Tetragonal VMnN from first principles

The starting structure is that of Mo2N (I4_1/amd), with Mo replaced by equal parts of V and Mn in one ordered arrangement.

Method
PBE: plane-wave DFT (VASP), gave the structure
MACE-MPA-0: machine-learned potential, relaxed for itself
PBEsol: plane-wave DFT (Quantum ESPRESSO), at the PBE geometry

Computing times, on virtual CPUs of a shared server
Method | k-points | One run
PBE (VASP) | 14×14×14 | not given
PBEsol (Quantum ESPRESSO) | 14×14×14 | 3.7 min on 16 CPUs
r2SCAN (VASP) | 14×14×14 | not given
MACE-MPA-0 | n/a | under 1 s on 1 CPU
One run is the wall time to compute the 6-atom cell from scratch, at fixed geometry with those k-points, plus any analysis of its bands, orbitals and charges, which differs between methods.

The density of states is a broadened average over interpolated bands, and can be 20% or more from the value at the Fermi level itself. The formation energy's elemental references include antiferromagnetic fcc Mn. Bulk VMnN was computed with parallel spins. At its relaxed geometry under PBE, one antiparallel start ends about 50 meV per magnetic atom higher, and no other order was tried.

Properties
Property | Method and value
Formation energy (eV/atom) | MACE-MPA-0 gives −0.608
Spin moment per atom (μB) | PBEsol gives 0.47
Volume per atom (Å³) | MACE-MPA-0 gives 9.88
Bulk modulus (GPa) | MACE-MPA-0 gives 92
Density of states at E_F (states/eV per atom) | PBEsol gives 0.69

Stability
At 0 K, MACE-MPA-0 finds no imaginary vibration in a supercell of 48 atoms.

Structure
{"space_group": "I-4m2 (No. 119)", "abc_angstrom": [3.994, 3.994, 7.621], "angles": [90, 90, 90], "sites": [["N", "2d", 0.5, 0, 0.25], ["N", "2b", 0, 0, 0.5], ["V", "4e", 0, 0, 0.2423], ["Mn", "4f", 0, 0.5, 0.0122]]}